Relaxed structures: MgB7

In MgB7, one Mg atom in 8 (2-fold site) was replaced by Be, Sr or Lu. All runs used one cell of 64 atoms, in which the atoms and the lattice relaxed.

Be substituting for Mg (2-fold site) in MgB7 (C2/m), 1 in 8, relaxed in r2SCAN:
64
Lattice="2.9766 -5.2256 4.0535 -2.9766 -5.2256 -4.0535 5.9479 0 -8.103" pbc="T T T"
B 3.925 -5.891 -10.795
B 2.996 -4.363 -10.713
B 3.001 -3.746 -9.019
B 4.505 -4.406 -8.452
B 1.49 -4.414 -8.447
B 5.977 -3.495 -7.884
B 5.977 -1.731 -7.884
B 1.49 -6.047 -7.728
B 4.511 -6.03 -7.723
B 3.006 -6.691 -7.151
Mg 2.786 -2.613 -6.974
B 0.952 -4.573 -6.762
B 5.053 -4.554 -6.754
B 5.053 -0.672 -6.754
B 0.022 -6.085 -6.667
B 5.972 -6.088 -6.66
B 6.902 -4.561 -6.741
Mg 1.539 -7.838 -6.056
Mg 4.489 -7.838 -6.061
B 3.003 -6.09 -5.457
B 2.071 -4.576 -5.361
B 3.927 -4.559 -5.358
B 3.927 -0.667 -5.358
Mg 5.966 -2.613 -5.115
B 0.023 -6.738 -4.961
B 5.978 -6.705 -4.965
B 1.528 -6.054 -4.391
B -1.501 -6.03 -4.411
B 4.466 -6.037 -4.393
B 7.481 -6.045 -4.398
B 2.991 -3.492 -4.244
B 2.991 -1.733 -4.244
B 2.994 -8.714 -3.823
B 2.994 -6.963 -3.823
B -1.486 -4.428 -3.669
B 1.521 -4.431 -3.686
B 4.467 -4.404 -3.675
B 7.488 -4.421 -3.669
B 0.016 -3.76 -3.12
B 5.983 -3.76 -3.097
B 2.073 -9.793 -2.707
B 2.073 -5.884 -2.707
B 3.928 -5.879 -2.708
B 2.999 -4.367 -2.613
Mg 1.573 -2.613 -2.213
Mg -1.46 -2.613 -2.014
B 0.02 -4.36 -1.426
B 5.98 -4.362 -1.404
B 0.948 -9.799 -1.32
B -0.894 -5.888 -1.307
B 0.948 -5.878 -1.32
B 5.047 -5.875 -1.307
Mg 2.581 -7.838 -1.122
B 2.999 -3.714 -0.907
B 1.475 -4.421 -0.357
B 4.505 -4.397 -0.337
B 0.036 -8.721 -0.19
B 0.036 -6.956 -0.19
Be 1.957 -2.613 0.285
B 1.49 -6.023 0.385
B 4.497 -6.02 0.368
B 2.992 -6.691 0.933
B 2.997 -6.091 2.627
B 2.083 -4.563 2.747

Be substituting for Mg (2-fold site) in MgB7 (C2/m), 1 in 8, relaxed in PBEsol:
64
Lattice="2.9747 -5.2083 4.0399 -2.9747 -5.2083 -4.0399 5.9368 0 -8.0705" pbc="T T T"
B 3.913 -5.875 -10.755
B 2.986 -4.35 -10.668
B 2.993 -3.728 -8.981
B 1.484 -4.4 -8.416
B 4.493 -4.393 -8.422
B 5.963 -3.485 -7.86
B 5.963 -1.724 -7.86
B 1.484 -6.027 -7.697
B 4.502 -6.011 -7.693
B 2.998 -6.675 -7.129
Mg 2.792 -2.604 -6.932
B 0.944 -4.556 -6.734
B 5.042 -4.539 -6.727
B 6.887 -4.542 -6.715
B 5.042 -0.67 -6.727
B 0.017 -6.065 -6.635
B 5.96 -6.067 -6.628
Mg 1.531 -7.813 -6.036
Mg 4.478 -7.813 -6.035
B 2.996 -6.07 -5.44
B 2.067 -4.56 -5.342
B 3.917 -4.543 -5.338
B 3.917 -0.665 -5.338
Mg 5.963 -2.604 -5.109
B 0.019 -6.726 -4.933
B 5.968 -6.689 -4.941
B -1.5 -6.01 -4.399
B 1.523 -6.034 -4.376
B 4.459 -6.016 -4.376
B 7.468 -6.024 -4.382
B 2.986 -3.481 -4.223
B 2.986 -1.727 -4.223
B 2.989 -8.687 -3.813
B 2.989 -6.938 -3.813
B -1.486 -4.413 -3.656
B 1.519 -4.416 -3.671
B 4.459 -4.389 -3.658
B 7.476 -4.406 -3.653
B 0.015 -3.741 -3.114
B 5.973 -3.742 -3.089
B 2.069 -9.759 -2.696
B 2.069 -5.866 -2.696
B 3.919 -5.86 -2.694
B 2.991 -4.351 -2.595
Mg 1.565 -2.604 -2.188
Mg -1.461 -2.604 -2.011
B 0.02 -4.346 -1.428
B 5.971 -4.347 -1.4
B 0.946 -9.763 -1.317
B -0.888 -5.873 -1.307
B 0.946 -5.862 -1.317
B 5.041 -5.857 -1.302
Mg 2.601 -7.813 -1.13
B 2.993 -3.691 -0.894
B 1.475 -4.407 -0.359
B 4.497 -4.382 -0.336
B 0.036 -8.692 -0.186
B 0.036 -6.933 -0.186
Be 1.958 -2.604 0.331
B 1.489 -6.004 0.384
B 4.493 -6.001 0.369
B 2.989 -6.675 0.925
B 2.995 -6.071 2.612
B 2.086 -4.544 2.733

Be substituting for Mg (2-fold site) in MgB7 (C2/m), 1 in 8, relaxed in HSE06:
64
Lattice="2.9688 -5.2111 4.04 -2.9688 -5.2111 -4.04 5.932 0 -8.076" pbc="T T T"
B 3.914 -5.871 -10.761
B 2.988 -4.35 -10.677
B 2.995 -3.725 -8.987
B 1.486 -4.404 -8.421
B 4.493 -4.396 -8.424
B 5.959 -3.488 -7.859
B 5.959 -1.723 -7.859
B 1.485 -6.03 -7.702
B 4.5 -6.013 -7.696
B 2.998 -6.684 -7.13
Mg 2.77 -2.606 -6.95
B 0.95 -4.564 -6.74
B 6.883 -4.551 -6.721
B 5.04 -4.546 -6.731
B 5.04 -0.665 -6.731
B 0.022 -6.069 -6.642
B 5.957 -6.073 -6.637
Mg 1.535 -7.817 -6.035
Mg 4.478 -7.817 -6.042
B 2.995 -6.074 -5.44
B 2.065 -4.568 -5.341
B 3.916 -4.55 -5.342
B 3.916 -0.661 -5.342
Mg 5.943 -2.606 -5.101
B 0.023 -6.728 -4.941
B 5.963 -6.697 -4.947
B -1.498 -6.011 -4.397
B 1.525 -6.037 -4.376
B 4.455 -6.018 -4.381
B 7.462 -6.026 -4.384
B 2.984 -3.485 -4.23
B 2.984 -1.727 -4.23
B 2.988 -8.692 -3.811
B 2.988 -6.941 -3.811
B -1.483 -4.416 -3.656
B 1.519 -4.419 -3.671
B 4.454 -4.393 -3.662
B 7.469 -4.409 -3.656
B 0.016 -3.739 -3.112
B 5.967 -3.738 -3.09
B 2.069 -9.769 -2.697
B 2.069 -5.865 -2.697
B 3.919 -5.858 -2.7
B 2.991 -4.353 -2.602
Mg 1.57 -2.606 -2.204
Mg -1.455 -2.606 -2.007
B 0.02 -4.346 -1.422
B 5.964 -4.348 -1.4
B 0.945 -9.774 -1.317
B -0.891 -5.87 -1.303
B 0.945 -5.859 -1.317
B 5.034 -5.855 -1.301
Mg 2.572 -7.817 -1.117
B 2.992 -3.695 -0.901
B 1.47 -4.411 -0.357
B 4.493 -4.385 -0.336
B 0.035 -8.698 -0.19
B 0.035 -6.935 -0.19
Be 1.953 -2.606 0.294
B 1.486 -6.006 0.384
B 4.487 -6.003 0.369
B 2.985 -6.683 0.928
B 2.989 -6.076 2.618
B 2.078 -4.553 2.737

Sr substituting for Mg (2-fold site) in MgB7 (C2/m), 1 in 8, relaxed in r2SCAN:
64
Lattice="2.974 -5.2685 4.0862 -2.974 -5.2685 -4.0862 5.9491 0 -8.1732" pbc="T T T"
B 3.903 -5.913 -10.903
B 2.975 -4.397 -10.822
B 5.005 -5.888 -9.463
B 2.971 -3.779 -9.124
B 1.464 -4.441 -8.551
B 4.483 -4.433 -8.519
B 5.97 -3.514 -7.94
B 5.97 -1.755 -7.94
B 1.471 -6.078 -7.821
B 4.477 -6.072 -7.792
B 2.972 -6.73 -7.223
Mg 2.987 -2.634 -7.107
B 0.921 -4.594 -6.866
B 0 -6.127 -6.782
B 5.03 -4.596 -6.83
B 6.877 -4.624 -6.817
B 5.03 -0.672 -6.83
B 5.949 -6.14 -6.736
Mg 4.458 -7.903 -6.145
B 2.97 -6.131 -5.533
B 2.044 -4.595 -5.434
B 3.905 -4.602 -5.423
B 7.979 -4.649 -5.377
B 3.905 -0.666 -5.423
B 0.002 -6.679 -5.122
Mg 5.851 -2.634 -5.149
B 5.945 -6.758 -5.038
B -1.502 -6.079 -4.453
B 1.503 -6.068 -4.484
B 4.438 -6.096 -4.464
B 7.457 -6.104 -4.433
B 2.98 -3.517 -4.307
B 2.98 -1.751 -4.307
B 2.953 -8.788 -3.901
B 2.953 -7.017 -3.901
B 4.445 -4.459 -3.735
B 7.451 -4.465 -3.705
B -1.5 -4.45 -3.706
B 1.502 -4.443 -3.736
B 0.003 -3.787 -3.122
B 5.946 -3.807 -3.137
Sr 0.001 -7.903 -2.892
B 2.044 -9.891 -2.765
B 2.044 -5.914 -2.765
B 3.895 -5.943 -2.78
B 2.974 -4.411 -2.696
Mg 4.453 -2.634 -2.053
Mg 1.5 -2.634 -2.04
B 0.004 -4.384 -1.413
B 5.944 -4.406 -1.446
B 0.943 -9.912 -1.3
B 0.943 -5.893 -1.3
B 5.018 -5.942 -1.348
Mg 3.081 -7.903 -1.053
B 2.976 -3.858 -1.036
B 1.472 -4.458 -0.367
B 4.477 -4.469 -0.398
B -0.006 -8.801 -0.184
B -0.006 -7.004 -0.184
B 4.476 -6.094 0.35
B 1.474 -6.087 0.38
B 2.977 -6.75 0.964
Mg 1.484 -7.903 2.039
B 2.978 -6.153 2.673

Sr substituting for Mg (2-fold site) in MgB7 (C2/m), 1 in 8, relaxed in PBEsol:
64
Lattice="2.9676 -5.2478 4.0752 -2.9676 -5.2478 -4.0752 5.9348 0 -8.1501" pbc="T T T"
B 3.894 -5.893 -10.869
B 2.967 -4.38 -10.785
B 2.965 -3.756 -9.093
B 1.461 -4.425 -8.529
B 4.471 -4.416 -8.496
B 5.953 -3.502 -7.919
B 5.953 -1.746 -7.919
B 1.465 -6.054 -7.8
B 4.468 -6.047 -7.77
B 2.963 -6.712 -7.209
Mg 2.977 -2.624 -7.066
B -0.001 -6.105 -6.756
B 0.919 -4.577 -6.845
B 5.017 -4.578 -6.809
B 6.861 -4.602 -6.793
B 5.017 -0.67 -6.809
B 5.935 -6.116 -6.71
Mg 4.448 -7.872 -6.128
B 2.963 -6.109 -5.522
B 2.038 -4.579 -5.421
B 3.894 -4.585 -5.41
B 3.894 -0.663 -5.41
Mg 5.849 -2.624 -5.156
B 0.001 -6.66 -5.099
B 5.932 -6.74 -5.018
B 4.429 -6.071 -4.454
B 1.5 -6.048 -4.47
B -1.5 -6.059 -4.438
B 7.438 -6.08 -4.421
B 2.972 -3.505 -4.292
B 2.972 -1.743 -4.292
B 2.948 -8.755 -3.892
B 2.948 -6.988 -3.892
B -1.497 -4.434 -3.695
B 1.498 -4.426 -3.725
B 4.433 -4.441 -3.725
B 7.435 -4.448 -3.695
B 0.003 -3.764 -3.118
B 5.931 -3.784 -3.134
Sr 0.002 -7.872 -2.88
B 2.039 -9.851 -2.755
B 2.039 -5.893 -2.755
B 3.886 -5.918 -2.77
B 2.967 -4.39 -2.681
Mg 1.497 -2.624 -2.034
Mg 4.441 -2.624 -2.047
B 0.003 -4.365 -1.413
B 5.931 -4.386 -1.447
B 0.941 -9.872 -1.3
B -0.938 -5.867 -1.291
B 0.941 -5.871 -1.3
B 5.005 -5.917 -1.346
Mg 3.064 -7.872 -1.07
B 2.968 -3.836 -1.024
B 1.467 -4.437 -0.363
B 4.467 -4.448 -0.395
B -0.004 -8.768 -0.184
B -0.004 -6.975 -0.184
B 1.471 -6.062 0.38
B 4.466 -6.069 0.351
B 2.971 -6.731 0.957
Mg 1.481 -7.872 2.033
B 2.971 -6.131 2.663
B 2.029 -4.629 2.784

Sr substituting for Mg (2-fold site) in MgB7 (C2/m), 1 in 8, relaxed in HSE06:
64
Lattice="2.9672 -5.2538 4.0753 -2.9672 -5.2538 -4.0753 5.937 0 -8.1526" pbc="T T T"
B 3.895 -5.897 -10.875
B 2.97 -4.386 -10.793
B 4.997 -5.87 -9.441
B 2.966 -3.756 -9.1
B 1.463 -4.43 -8.531
B 4.473 -4.421 -8.499
B 5.954 -3.507 -7.92
B 5.954 -1.747 -7.92
B 1.466 -6.06 -7.801
B 4.47 -6.054 -7.773
B 2.966 -6.724 -7.207
Mg 2.981 -2.627 -7.088
B 0.001 -6.114 -6.76
B 0.92 -4.587 -6.849
B 5.018 -4.586 -6.813
B 6.863 -4.611 -6.799
B 5.018 -0.668 -6.813
B 5.937 -6.122 -6.718
Mg 4.45 -7.881 -6.131
B 2.965 -6.116 -5.519
B 2.04 -4.587 -5.419
B 3.896 -4.593 -5.409
B 7.965 -4.638 -5.366
B 3.896 -0.661 -5.409
B 0.002 -6.679 -5.103
Mg 5.832 -2.627 -5.14
B 5.933 -6.751 -5.025
B 1.501 -6.054 -4.473
B 4.43 -6.077 -4.456
B -1.5 -6.066 -4.44
B 7.44 -6.086 -4.424
B 2.973 -3.51 -4.295
B 2.973 -1.744 -4.295
B 2.95 -8.766 -3.892
B 2.95 -6.995 -3.892
B 7.437 -4.454 -3.697
B -1.497 -4.441 -3.696
B 1.5 -4.433 -3.725
B 4.434 -4.447 -3.726
B 0.003 -3.765 -3.116
B 5.933 -3.784 -3.132
Sr 0.002 -7.881 -2.881
B 2.04 -9.867 -2.758
B 2.04 -5.894 -2.758
B 3.887 -5.921 -2.774
B 2.968 -4.394 -2.685
Mg 1.495 -2.627 -2.034
Mg 4.445 -2.627 -2.048
B 0.003 -4.37 -1.408
B 5.932 -4.391 -1.444
B 0.942 -9.888 -1.298
B 0.942 -5.874 -1.298
B 5.007 -5.92 -1.344
Mg 3.081 -7.881 -1.053
B 2.97 -3.828 -1.028
B 4.468 -4.454 -0.398
B 1.468 -4.442 -0.364
B -0.004 -8.779 -0.185
B -0.004 -6.982 -0.185
B 4.467 -6.075 0.35
B 1.47 -6.066 0.379
B 2.97 -6.743 0.959
Mg 1.48 -7.881 2.033
B 2.97 -6.137 2.667

Lu substituting for Mg (2-fold site) in MgB7 (C2/m), 1 in 8, relaxed in r2SCAN:
64
Lattice="2.973 -5.2434 4.0577 -2.973 -5.2434 -4.0577 5.9457 0 -8.1152" pbc="T T T"
B 3.911 -5.907 -10.84
B 2.977 -4.376 -10.744
B 2.971 -3.759 -9.055
B 1.463 -4.42 -8.484
B 4.477 -4.423 -8.476
B 5.946 -3.492 -7.886
B 5.946 -1.751 -7.886
B 1.464 -6.052 -7.757
B 4.482 -6.053 -7.745
B 2.974 -6.716 -7.182
Mg 2.995 -2.622 -7.021
B 0.925 -4.578 -6.798
B 5.018 -4.577 -6.786
B 6.884 -4.58 -6.782
B 5.018 -0.667 -6.786
B -0.008 -6.108 -6.704
B 5.95 -6.111 -6.687
Mg 4.459 -7.865 -6.098
B 2.971 -6.117 -5.486
B 2.035 -4.583 -5.388
B 3.896 -4.581 -5.386
B 3.896 -0.663 -5.386
Mg 5.848 -2.622 -5.157
B -0.002 -6.713 -5.031
B 5.944 -6.727 -4.997
B -1.509 -6.069 -4.418
B 1.505 -6.058 -4.425
B 4.436 -6.067 -4.427
B 7.45 -6.064 -4.418
B 2.97 -3.498 -4.284
B 2.97 -1.746 -4.284
B 2.963 -8.74 -3.842
B 2.963 -6.991 -3.842
B -1.5 -4.432 -3.687
B 1.502 -4.417 -3.703
B 4.437 -4.435 -3.699
B 7.454 -4.434 -3.687
B -0.003 -3.767 -3.114
B 5.947 -3.771 -3.124
Lu 0.067 -7.865 -2.895
B 2.038 -9.825 -2.733
B 2.038 -5.905 -2.733
B 3.898 -5.909 -2.74
B 2.965 -4.379 -2.646
Mg 4.461 -2.622 -2.055
Mg 1.481 -2.622 -2.043
B 0 -4.355 -1.412
B 5.944 -4.37 -1.428
B 0.937 -9.844 -1.309
B -0.924 -5.891 -1.31
B 0.937 -5.887 -1.309
B 5.008 -5.904 -1.331
Mg 3.043 -7.865 -1.089
B 2.97 -3.774 -0.974
B 1.464 -4.417 -0.36
B 4.478 -4.429 -0.368
B 0.006 -8.749 -0.212
B 0.006 -6.982 -0.212
B 1.473 -6.055 0.37
B 4.475 -6.07 0.355
B 2.97 -6.72 0.944
Mg 1.482 -7.865 2.024
B 2.973 -6.132 2.646
B 2.049 -4.596 2.748

Lu substituting for Mg (2-fold site) in MgB7 (C2/m), 1 in 8, relaxed in PBEsol:
64
Lattice="2.9679 -5.2272 4.044 -2.9679 -5.2272 -4.044 5.935 0 -8.0874" pbc="T T T"
B 3.903 -5.89 -10.801
B 2.972 -4.362 -10.702
B 2.965 -3.741 -9.017
B 1.46 -4.406 -8.456
B 4.469 -4.41 -8.448
B 5.935 -3.483 -7.864
B 5.935 -1.744 -7.864
B 1.46 -6.033 -7.729
B 4.474 -6.035 -7.717
B 2.968 -6.702 -7.164
Mg 2.995 -2.614 -6.977
B 0.921 -4.564 -6.772
B 5.011 -4.563 -6.76
B 6.871 -4.564 -6.757
B 5.011 -0.664 -6.76
B -0.008 -6.089 -6.675
B 5.94 -6.092 -6.658
Mg 4.451 -7.841 -6.076
Mg 7.414 -7.841 -6.07
B 2.964 -6.099 -5.473
B 2.031 -4.569 -5.372
B 3.886 -4.568 -5.369
B 3.886 -0.659 -5.369
Mg 5.859 -2.614 -5.158
B -0.003 -6.703 -5.006
B 5.933 -6.714 -4.973
B -1.506 -6.053 -4.403
B 1.5 -6.041 -4.41
B 4.427 -6.048 -4.412
B 7.437 -6.045 -4.404
B 2.963 -3.489 -4.265
B 2.963 -1.739 -4.265
B 2.956 -8.714 -3.832
B 2.956 -6.968 -3.832
B -1.498 -4.42 -3.674
B 1.498 -4.404 -3.689
B 4.428 -4.422 -3.685
B 7.442 -4.42 -3.673
B 5.936 -3.752 -3.12
B -0.003 -3.749 -3.109
Lu 0.075 -7.841 -2.871
B 2.033 -9.795 -2.722
B 2.033 -5.886 -2.722
B 3.888 -5.89 -2.728
B 2.959 -4.365 -2.631
Mg 1.478 -2.614 -2.038
Mg 4.452 -2.614 -2.049
B 5.932 -4.355 -1.429
B 0 -4.341 -1.413
B 0.933 -9.814 -1.307
B -0.92 -5.874 -1.308
B 0.933 -5.868 -1.307
B 4.999 -5.885 -1.328
Mg 3.036 -7.841 -1.103
B 2.965 -3.751 -0.962
B 1.462 -4.402 -0.359
B 4.468 -4.414 -0.366
B 0.007 -8.723 -0.209
B 0.007 -6.959 -0.209
B 4.466 -6.05 0.355
B 1.47 -6.035 0.37
B 2.964 -6.705 0.935
B 2.967 -6.114 2.631
B 2.048 -4.58 2.736

Lu substituting for Mg (2-fold site) in MgB7 (C2/m), 1 in 8, relaxed in HSE06:
64
Lattice="2.9669 -5.2329 4.0474 -2.9669 -5.2329 -4.0474 5.9308 0 -8.0925" pbc="T T T"
B 3.897 -5.891 -10.808
B 2.968 -4.364 -10.716
B 2.96 -3.74 -9.028
B 1.457 -4.412 -8.461
B 4.466 -4.41 -8.454
B 5.936 -3.488 -7.864
B 5.936 -1.745 -7.864
B 1.457 -6.04 -7.736
B 4.468 -6.035 -7.72
B 2.963 -6.708 -7.163
Mg 3.02 -2.616 -7.001
B 0.918 -4.572 -6.779
B 5.004 -4.572 -6.766
B 6.864 -4.575 -6.761
B 5.004 -0.661 -6.766
B -0.009 -6.096 -6.687
B 5.935 -6.102 -6.668
Mg 4.446 -7.849 -6.081
Mg 7.407 -7.849 -6.076
B 2.961 -6.106 -5.471
B 2.03 -4.576 -5.374
B 3.885 -4.579 -5.37
B 3.885 -0.654 -5.37
Mg 5.884 -2.616 -5.146
B -0.003 -6.706 -5.019
B 5.927 -6.725 -4.981
B -1.508 -6.052 -4.407
B 4.424 -6.054 -4.413
B 7.433 -6.055 -4.407
B 1.502 -6.048 -4.414
B 2.963 -3.494 -4.268
B 2.963 -1.739 -4.268
B 2.954 -8.724 -3.832
B 2.954 -6.975 -3.832
B -1.502 -4.418 -3.678
B 1.497 -4.414 -3.692
B 4.424 -4.426 -3.689
B 7.435 -4.431 -3.673
B 5.93 -3.758 -3.116
B -0.004 -3.749 -3.109
Lu 0.023 -7.849 -2.88
B 2.031 -9.812 -2.727
B 2.031 -5.887 -2.727
B 3.885 -5.894 -2.732
B 2.958 -4.37 -2.639
Mg 4.449 -2.616 -2.051
Mg 1.477 -2.616 -2.037
B 5.928 -4.36 -1.423
B -0.003 -4.343 -1.408
B 0.931 -9.827 -1.306
B -0.927 -5.874 -1.306
B 0.931 -5.872 -1.306
B 4.997 -5.889 -1.326
Mg 3.09 -7.849 -1.088
B 2.964 -3.759 -0.972
B 1.459 -4.413 -0.36
B 4.469 -4.418 -0.367
B -0.002 -8.734 -0.21
B -0.002 -6.965 -0.21
B 4.464 -6.052 0.355
B 1.465 -6.048 0.37
B 2.962 -6.717 0.939
B 2.964 -6.123 2.64
B 2.04 -4.592 2.742
